Relaxed structures: Ag3NbS2Se2

In Ag3NbS2Se2, a fraction x of the Se atoms was replaced by Te. Every composition used one cell of 8 atoms with 2 of these sites, and the atoms and the lattice relaxed.

Ag3NbS2Se2 (Cmm2), relaxed in vdW-DF3-opt1 (Quantum ESPRESSO):
{"group": "Cmm2", "cell": {"a": 8.293, "b": 8.698, "c": 6.006}, "sites": [["Ag", "2a", 0, 0, 0.0012], ["Ag", "4c", 0.25, 0.25, 0.5041], ["Nb", "2a", 0, 0, 0.5021], ["S", "4e", 0, 0.219, 0.7295], ["Se", "4d", 0.2478, 0, 0.2642]]}

Ag3NbS2TeSe (Cm), relaxed in PBEsol (our DFT code):
{"group": "Cm", "cell": {"a": 8.249, "b": 8.849, "c": 6.045, "beta": 92.65}, "sites": [["Ag", "2a", 0.4998, 0.5, 0.9976], ["Ag", "4b", 0.2485, 0.2477, 0.4939], ["Nb", "2a", 0.4958, 0.5, 0.4945], ["S", "4b", 0.4917, 0.2867, 0.2705], ["Se", "2a", 0.2527, 0.5, 0.7194], ["Te", "2a", 0.2712, 0, 0.7609]]}

Ag3NbS2TeSe (Cm), relaxed in vdW-DF3-opt1 (Quantum ESPRESSO):
{"group": "Cm", "cell": {"a": 8.255, "b": 8.879, "c": 6.049, "beta": 93.33}, "sites": [["Ag", "2a", 0.0005, 0, 0.9963], ["Ag", "4b", 0.2489, 0.2468, 0.4946], ["Nb", "2a", 0.4952, 0.5, 0.4942], ["S", "4b", 0.49, 0.2863, 0.2688], ["Se", "2a", 0.2512, 0.5, 0.7174], ["Te", "2a", 0.2752, 0, 0.7664]]}

Ag3NbS2Te2 (Cmm2), relaxed in r2SCAN (our DFT code):
{"group": "Cmm2", "cell": {"a": 8.478, "b": 9.157, "c": 6.21}, "sites": [["Ag", "2a", 0, 0, 0.0056], ["Ag", "4c", 0.25, 0.25, 0.5094], ["Nb", "2a", 0, 0, 0.5077], ["S", "4e", 0, 0.206, 0.7245], ["Te", "4d", 0.2362, 0.5, 0.2589]]}
